Computed properties of YIn2N3 (C2/c)

YIn2N3 was derived from YSc2N3 (C2/c; itself made from ScN by substitution) by replacing Sc by In.

How was it computed?
The geometry is from r2SCAN (VASP, 520 eV cutoff) under symmetry constraints. Single-point runs followed with the hybrid HSEsol (VASP). Values from PBEsol (VASP) and the machine-learned potential PET-OMat-S follow a separate relaxation.

Computing times, on virtual CPUs of a shared Intel Xeon server
Method | k-points | One run
r2SCAN (VASP) | 5×5×5 | not given
r2SCAN (GPAW) | 5×5×5 | 7.5 min on 8 CPUs
PBEsol (VASP) | 5×5×5 | not given
mBJ (VASP) | 5×5×5 | not given
HSEsol (VASP) | 3×3×3 | not given
PET-OMat-S | n/a | under 1 s on 1 CPU
One run is the wall time to compute the 12-atom cell from scratch, at fixed geometry with those k-points, plus any analysis of its bands, orbitals and charges, which differs between methods.

Where are the atoms?
data_YIn2N3
_symmetry_space_group_name_H-M 'C2/c'
_symmetry_Int_Tables_number 15
_cell_length_a 5.745
_cell_length_b 10.13
_cell_length_c 5.806
_cell_angle_alpha 90
_cell_angle_beta 108.41
_cell_angle_gamma 90
loop_
_atom_site_label
_atom_site_fract_x
_atom_site_fract_y
_atom_site_fract_z
N1 0.25 0.75 0
N2 0.2432 0.0862 0.0037
In1 0 0.2468 0.75
In2 0 0.084 0.25
Y1 0 0.4131 0.25

Y has 6 N at 2.36 to 2.44 Å; In has 6 N at 2.29 to 2.41 Å.

What is known of its stability?
At 0 K, PET-OMat-S finds no imaginary vibration at the zone centre.

What does the calculation predict?
Property | Method and value
Band gap (eV) | r2SCAN gives 1.33, HSEsol gives 1.78, PBEsol gives 0.96
Formation energy (eV/atom) | r2SCAN gives −0.650, PBEsol gives −0.544, PET-OMat-S gives −0.435
Volume per atom (Å³) | r2SCAN gives 13.36, PBEsol gives 13.17, PET-OMat-S gives 13.63
Bulk modulus (GPa) | PET-OMat-S gives 160
Harmonic-mean electron mass (m_e) | r2SCAN gives 0.155, PBEsol gives 0.137

In r2SCAN the gap is indirect; the valence edge is mainly N p; the conduction edge is mainly In s and N s.